Relaxed structures: Nb2MoVS8

The amount of Sb in Nb2MoVS8 was varied, by putting it in place of one S atom (site 1 of 4) in cells of 48 and 12 atoms. In each cell the atoms and the lattice relaxed.

Nb2MoVS8 (P-6m2), spin-polarized, relaxed in LDA (Quantum ESPRESSO) (doubtful):
{"group": "P-6m2", "cell": {"a": 3.197, "c": 23.474}, "sites": [["Mo", "1a", 0, 0, 0], ["Nb", "2h", "1/3", "2/3", 0.2529], ["S", "2g", 0, 0, 0.1854], ["S", "2g", 0, 0, 0.3202], ["S", "2h", "1/3", "2/3", 0.0651], ["S", "2h", "1/3", "2/3", 0.439], ["V", "1b", 0, 0, 0.5]]}

Sb substituting for S (site 1 of 4) in Nb2MoVS8 (P-6m2), 3.12% Sb, spin-polarized, relaxed in r2SCAN+D3(BJ) (our DFT code):
{"group": "P3m1", "cell": {"a": 6.487, "c": 24.786}, "sites": [["Mo", "1a", 0, 0, 0.9946], ["Mo", "3d", 0.5003, 0.0006, 0.9943], ["Nb", "1c", "2/3", "1/3", 0.2579], ["Nb", "1c", "2/3", "1/3", 0.7467], ["Nb", "3d", 0.1634, 0.3269, 0.2604], ["Nb", "3d", 0.1667, 0.3334, 0.7467], ["S", "1a", 0, 0, 0.3238], ["S", "1a", 0, 0, 0.6827], ["S", "1a", 0, 0, 0.8108], ["S", "1c", "2/3", "1/3", 0.0565], ["S", "1c", "2/3", "1/3", 0.4434], ["S", "1c", "2/3", "1/3", 0.5612], ["S", "1c", "2/3", "1/3", 0.9326], ["S", "3d", 0, 0.5, 0.8108], ["S", "3d", 0.0039, 0.502, 0.3221], ["S", "3d", 0.1665, 0.333, 0.9327], ["S", "3d", 0.1667, 0.3333, 0.4434], ["S", "3d", 0.1667, 0.3334, 0.5611], ["S", "3d", 0.1673, 0.3346, 0.0561], ["S", "3d", 0.5, 0, 0.6828], ["S", "3d", 0.5012, 0.0025, 0.1937], ["Sb", "1a", 0, 0, 0.1684], ["V", "1a", 0, 0, 0.5023], ["V", "3d", 0.5001, 0.0002, 0.5023]]}

Sb substituting for S (site 1 of 4) in Nb2MoVS8 (P-6m2), 3.12% Sb, spin-polarized, relaxed in rVV10 (our DFT code):
{"group": "P3m1", "cell": {"a": 6.568, "c": 24.954}, "sites": [["Mo", "1a", 0, 0, 0.9938], ["Mo", "3d", 0.5004, 0.0008, 0.9936], ["Nb", "1c", "2/3", "1/3", 0.2582], ["Nb", "1c", "2/3", "1/3", 0.7464], ["Nb", "3d", 0.1638, 0.3276, 0.2608], ["Nb", "3d", 0.1666, 0.3332, 0.7464], ["S", "1a", 0, 0, 0.3247], ["S", "1a", 0, 0, 0.6822], ["S", "1a", 0, 0, 0.8109], ["S", "1c", "2/3", "1/3", 0.0564], ["S", "1c", "2/3", "1/3", 0.4437], ["S", "1c", "2/3", "1/3", 0.5621], ["S", "1c", "2/3", "1/3", 0.9313], ["S", "3d", 0, 0.5, 0.6823], ["S", "3d", 0, 0.5, 0.8109], ["S", "3d", 0.0036, 0.5018, 0.323], ["S", "3d", 0.1665, 0.3331, 0.9314], ["S", "3d", 0.1666, 0.3332, 0.4438], ["S", "3d", 0.1667, 0.3334, 0.5621], ["S", "3d", 0.1673, 0.3347, 0.0559], ["S", "3d", 0.5014, 0.0027, 0.1935], ["Sb", "1a", 0, 0, 0.1674], ["V", "1a", 0, 0, 0.5031], ["V", "3d", 0.5001, 0.0002, 0.503]]}

Sb substituting for S (site 1 of 4) in Nb2MoVS8 (P-6m2), 3.12% Sb, spin-polarized, relaxed in HSE06+D3(BJ) (our DFT code):
{"group": "P3m1", "cell": {"a": 6.362, "c": 23.965}, "sites": [["Mo", "1a", 0, 0, 0.995], ["Mo", "3d", 0.5005, 0.001, 0.9947], ["Nb", "1c", "2/3", "1/3", 0.2576], ["Nb", "1c", "2/3", "1/3", 0.7469], ["Nb", "3d", 0.1635, 0.3271, 0.2605], ["Nb", "3d", 0.1668, 0.3337, 0.7469], ["S", "1a", 0, 0, 0.3263], ["S", "1a", 0, 0, 0.6807], ["S", "1a", 0, 0, 0.8132], ["S", "1c", "2/3", "1/3", 0.0591], ["S", "1c", "2/3", "1/3", 0.4414], ["S", "1c", "2/3", "1/3", 0.5626], ["S", "1c", "2/3", "1/3", 0.9308], ["S", "3d", 0.0035, 0.5018, 0.3242], ["S", "3d", 0.1665, 0.3329, 0.931], ["S", "3d", 0.1666, 0.3333, 0.5626], ["S", "3d", 0.1667, 0.3335, 0.4414], ["S", "3d", 0.1676, 0.3352, 0.0585], ["S", "3d", 0.5, 0, 0.8133], ["S", "3d", 0.5, 0.0001, 0.6806], ["S", "3d", 0.5011, 0.0022, 0.1906], ["Sb", "1a", 0, 0, 0.1654], ["V", "1a", 0, 0, 0.502], ["V", "3d", 0.0003, 0.5002, 0.502]]}

Sb substituting for S (site 1 of 4) in Nb2MoVS8 (P-6m2), 12.5% Sb, spin-polarized, relaxed in r2SCAN+D3(BJ) (our DFT code):
12
Lattice="1.6152 2.7976 0 -3.2304 0 0 0 0 25.3867" pbc="T T T"
S 0 1.865 1.21
Sb -1.615 0.933 4.533
Nb 0 1.865 6.877
S -1.615 0.933 8.429
S 0 1.865 11.407
V -1.615 0.933 12.868
S 0 1.865 14.329
S -1.615 0.933 17.333
Nb 0 1.865 18.922
S -1.615 0.933 20.516
S 0 1.865 23.527
Mo -1.615 0.933 25.062

Sb substituting for S (site 1 of 4) in Nb2MoVS8 (P-6m2), 12.5% Sb, spin-polarized, relaxed in rVV10 (our DFT code):
12
Lattice="1.6373 2.836 0 -3.2747 0 0 0 0 25.5513" pbc="T T T"
S 0 1.891 1.215
Sb -1.637 0.945 4.548
Nb 0 1.891 6.931
S -1.637 0.945 8.505
S 0 1.891 11.489
V -1.637 0.945 12.968
S 0 1.891 14.443
S -1.637 0.945 17.436
Nb 0 1.891 19.04
S -1.637 0.945 20.652
S 0 1.891 23.649
Mo -1.637 0.945 25.208

Sb substituting for S (site 1 of 4) in Nb2MoVS8 (P-6m2), 12.5% Sb, spin-polarized, relaxed in LDA (Quantum ESPRESSO) (doubtful):
12
Lattice="1.5859 2.7469 0 -3.1719 0 0 0 0 24.6058" pbc="T T T"
S 0 1.831 1.199
Sb -1.586 0.916 4.358
Nb 0 1.831 6.694
S -1.586 0.916 8.257
S 0 1.831 11.055
V -1.586 0.916 12.498
S 0 1.831 13.93
S -1.586 0.916 16.726
Nb 0 1.831 18.316
S -1.586 0.916 19.91
S 0 1.831 22.728
Mo -1.586 0.916 24.266

Sb substituting for S (site 1 of 4) in Nb2MoVS8 (P-6m2), 12.5% Sb, spin-polarized, relaxed in HSE06+D3(BJ) (our DFT code) (doubtful):
12
Lattice="1.5844 2.7443 0 -3.1689 0 0 0 0 24.5132" pbc="T T T"
S 0 1.83 1.24
Sb -1.584 0.915 4.271
Nb 0 1.83 6.599
S -1.584 0.915 8.168
S 0 1.83 10.972
V -1.584 0.915 12.426
S 0 1.83 13.883
S -1.584 0.915 16.698
Nb 0 1.83 18.288
S -1.584 0.915 19.882
S 0 1.83 22.688
Mo -1.584 0.915 24.22
